MgHgSn2As3P (P1)

This crystal was built from MgHgSn2As4 (I-4) by replacing 25% of the As by P in an ordered pattern.

We optimised the atoms and lattice with plane-wave r2SCAN in our DFT code. For comparison we relaxed it with the hybrid HSE06 (VASP) and PBEsol (our DFT code).

Computing times, on virtual CPUs of a shared AMD EPYC server
Method | k-points | One run
r2SCAN (our DFT code) | 6×6×6 | 2.2 min on 2 CPUs
PBEsol (our DFT code) | 6×6×6 | 2.8 min on 1 CPU
SCAN (VASP) | 6×6×6 | not given
HSE06 (VASP) | 3×3×3 | not given
One run is the wall time to compute the 8-atom cell from scratch, at fixed geometry with those k-points, plus any analysis of its bands, orbitals and charges, which differs between methods. Semilocal runs correct the energies, forces and stresses of HSE06 (VASP) for a coarse k-mesh, and a single run's time leaves them out.

Spin-orbit coupling is left out of the properties listed below, though the crystal holds Hg. The formation energy's elemental references include orthorhombic P. The HSE06 k-mesh is coarse, which can put its gap about 0.05 eV off.

Property | r2SCAN | HSE06 | PBEsol
Band gap (eV) | 0.33 | 0.65 | 0.00
Formation energy (eV/atom) | −0.228 | −0.229 | −0.136
Volume per atom (Å³) | 27.29 | 27.19 | 27.03
Bulk modulus (GPa) | n/a | n/a | 55
Harmonic-mean electron mass (m_e) | 0.033 | n/a | n/a
Harmonic-mean hole mass (m_e) | 0.11 | n/a | n/a

In r2SCAN the gap is direct; the valence edge is mainly As p.

At 0 K, r2SCAN finds no imaginary vibration at the zone centre.

The crystal is triclinic (P1). Its primitive cell in POSCAR format:
MgHgSn2As3P
1.0
-3.0465 3.0383 5.9418
3.0464 -3.0115 5.9281
3.0407 3.0057 -5.9281
Mg P As Sn Hg
1 1 3 2 1
Direct
0.9846 0.9998 0.994
0.6299 0.1365 0.0133
0.8747 0.8726 0.4994
0.1227 0.6224 0.9926
0.3702 0.3658 0.4903
0.5011 0.4942 0.9969
0.7468 0.245 0.4921
0.2701 0.7637 0.5214

Mg has 3 As at 2.61 to 2.62 and 1 P at 2.54 Å; Sn has 3 As at 2.61 to 2.62 and 1 P at 2.54 Å; Hg has 3 As at 2.66 to 2.68 and 1 P at 2.55 Å.